Relaxed structures: Sr3Cu4Al2

Films of Sr3Cu4Al2 with (110) faces were cut to different thicknesses. Each has the bulk's composition, and bare surfaces. Indices refer to the conventional cell of the ordered crystal (C2/m). The in-plane lattice was held at the bulk's, and all atoms relaxed.

Sr3Cu4Al2 (C2/m), relaxed in PBEsol:
{"group": "C2/m", "cell": {"a": 11.147, "b": 4.29, "c": 8.491, "beta": 102.42}, "sites": [["Al", "4i", 0.1748, 0.5, 0.7882], ["Cu", "4i", 0.0859, 0, 0.6424], ["Cu", "4i", 0.2484, 0, 0.9172], ["Sr", "2a", 0, 0, 0], ["Sr", "4i", 0.1248, 0.5, 0.3824]]}

The (110) surface of Sr3Cu4Al2 (C2/m), 8.0 Å film, relaxed in r2SCAN:
18
Lattice="8.5921 0.0203 0 -1.1992 5.9211 0 0 0 19.9858" pbc="T T F"
Sr 3.033 0.578 6.344
Al 6.352 1.072 6.834
Cu 0.155 1.805 7.196
Cu 1.979 3.475 7.73
Sr 7.243 4.399 7.836
Cu 4.006 5.294 8.28
Cu 7.329 1.077 9.065
Al 1.129 1.728 9.397
Sr 4.438 2.262 9.486
Sr 1.745 4.823 10.499
Al 5.053 5.357 10.588
Cu 0.053 0.087 10.921
Cu 2.176 1.791 11.706
Sr 7.531 2.706 12.15
Cu 4.204 3.61 12.256
Cu 6.027 5.28 12.79
Al 1.029 0.092 13.152
Sr 4.349 0.586 13.642

The (110) surface of Sr3Cu4Al2 (C2/m), 8.0 Å film, relaxed in PBEsol:
18
Lattice="8.491 0.0002 0 -1.1988 5.8503 0 0 0 19.9858" pbc="T T F"
Sr 2.974 0.603 6.406
Al 6.265 1.079 6.857
Cu 0.156 1.818 7.201
Cu 2.002 3.458 7.746
Sr 7.147 4.353 7.887
Cu 3.924 5.197 8.274
Cu 7.236 1.079 9.086
Al 1.15 1.682 9.385
Sr 4.39 2.229 9.5
Sr 1.704 4.754 10.486
Al 4.943 5.301 10.601
Cu 0.056 0.053 10.9
Cu 2.17 1.785 11.712
Sr 7.437 2.63 12.099
Cu 4.092 3.524 12.24
Cu 5.937 5.164 12.785
Al 1.027 0.053 13.129
Sr 4.318 0.529 13.58

The (110) surface of Sr3Cu4Al2 (C2/m), 12.0 Å film, relaxed in r2SCAN:
27
Lattice="8.5921 0.0203 0 -1.1992 5.9211 0 0 0 23.9768" pbc="T T F"
Sr 3.088 0.543 6.322
Al 6.446 1.065 6.858
Cu 0.215 1.738 7.142
Cu 2.016 3.436 7.701
Sr 7.27 4.343 7.715
Cu 4.093 5.261 8.3
Cu 7.363 0.962 9.09
Al 1.119 1.663 9.34
Sr 4.417 2.258 9.424
Sr 1.742 4.812 10.446
Al 5.155 5.277 10.636
Cu 0.114 0.16 11.041
Cu 2.084 1.857 11.677
Sr 7.385 2.756 11.988
Cu 4.095 3.636 12.3
Cu 6.064 5.333 12.936
Al 1.023 0.216 13.341
Sr 4.436 0.68 13.531
Sr 1.762 3.235 14.553
Al 5.06 3.829 14.637
Cu 7.408 4.551 14.887
Cu 2.086 0.231 15.677
Sr 7.501 1.17 16.262
Cu 4.162 2.056 16.276
Cu 5.963 3.755 16.835
Al -0.268 4.428 17.118
Sr 3.091 4.949 17.655

The (110) surface of Sr3Cu4Al2 (C2/m), 12.0 Å film, relaxed in PBEsol:
27
Lattice="8.491 0.0002 0 -1.1988 5.8503 0 0 0 23.9768" pbc="T T F"
Sr 3.03 0.576 6.399
Al 6.359 1.064 6.893
Cu 0.218 1.767 7.164
Cu 2.044 3.444 7.741
Sr 7.189 4.308 7.814
Cu 4.004 5.168 8.309
Cu 7.268 0.987 9.123
Al 1.137 1.65 9.349
Sr 4.376 2.221 9.462
Sr 1.711 4.758 10.467
Al 5.062 5.218 10.646
Cu 0.122 0.158 11.041
Cu 2.081 1.846 11.685
Sr 7.292 2.705 11.988
Cu 4.013 3.563 12.292
Cu 5.971 5.252 12.935
Al 1.031 0.192 13.331
Sr 4.382 0.652 13.51
Sr 1.717 3.189 14.515
Al 4.956 3.76 14.628
Cu 7.316 4.423 14.854
Cu 2.089 0.241 15.668
Sr 7.395 1.102 16.163
Cu 4.049 1.966 16.236
Cu 5.875 3.643 16.813
Al -0.266 4.346 17.084
Sr 3.064 4.834 17.578

The (110) surface of Sr3Cu4Al2 (C2/m), 16.0 Å film, relaxed in r2SCAN:
36
Lattice="8.5921 0.0203 0 -1.1992 5.9211 0 0 0 27.9678" pbc="T T F"
Sr 3.068 0.545 6.282
Al 6.427 1.128 6.794
Cu 0.175 1.769 7.098
Cu 1.943 3.443 7.651
Sr 7.257 4.396 7.669
Cu 4.099 5.375 8.303
Cu 7.328 0.99 9.053
Al 1.076 1.705 9.316
Sr 4.377 2.33 9.387
Sr 1.731 4.841 10.407
Al 5.123 5.344 10.659
Cu 0.08 0.158 11.017
Cu 2.039 1.847 11.634
Sr 7.38 2.761 11.934
Cu 4.139 3.674 12.327
Cu 6.086 5.294 12.977
Al 1.036 0.162 13.291
Sr 4.387 0.683 13.466
Sr 1.788 3.217 14.501
Al 5.139 3.738 14.677
Cu 7.482 4.547 14.991
Cu 2.036 0.226 15.641
Sr 7.387 1.159 16.033
Cu 4.136 2.053 16.334
Cu 6.095 3.742 16.951
Al -0.147 4.477 17.309
Sr 3.245 4.98 17.56
Sr 1.798 1.57 18.581
Al 5.099 2.195 18.651
Cu 7.439 2.93 18.915
Cu 0.876 4.446 19.665
Cu 4.232 0.457 20.317
Sr 6.31 5.446 20.299
Cu 6 2.131 20.87
Al -0.252 2.772 21.174
Sr 3.107 3.355 21.686

The (110) surface of Sr3Cu4Al2 (C2/m), 16.0 Å film, relaxed in PBEsol:
36
Lattice="8.491 0.0002 0 -1.1988 5.8503 0 0 0 27.9678" pbc="T T F"
Sr 3.039 0.586 6.38
Al 6.374 1.105 6.854
Cu 0.221 1.795 7.148
Cu 2.036 3.462 7.722
Sr 7.205 4.343 7.795
Cu 4.018 5.239 8.312
Cu 7.263 1.006 9.105
Al 1.128 1.688 9.35
Sr 4.374 2.27 9.449
Sr 1.72 4.783 10.45
Al 5.051 5.27 10.68
Cu 0.11 0.158 11.035
Cu 2.07 1.855 11.671
Sr 7.309 2.714 11.965
Cu 4.052 3.59 12.326
Cu 6 5.224 12.984
Al 1.048 0.159 13.303
Sr 4.348 0.653 13.468
Sr 1.745 3.184 14.5
Al 5.045 3.678 14.665
Cu 7.385 4.463 14.983
Cu 2.041 0.248 15.642
Sr 7.275 1.123 16.002
Cu 4.023 1.983 16.297
Cu 5.984 3.68 16.932
Al -0.156 4.417 17.288
Sr 3.175 4.905 17.517
Sr 1.719 1.568 18.519
Al 4.965 2.15 18.618
Cu 7.321 2.831 18.862
Cu 0.876 4.448 19.656
Cu 4.058 0.375 20.246
Sr 6.18 5.345 20.173
Cu 5.872 2.043 20.82
Al -0.281 2.732 21.114
Sr 3.054 3.251 21.588
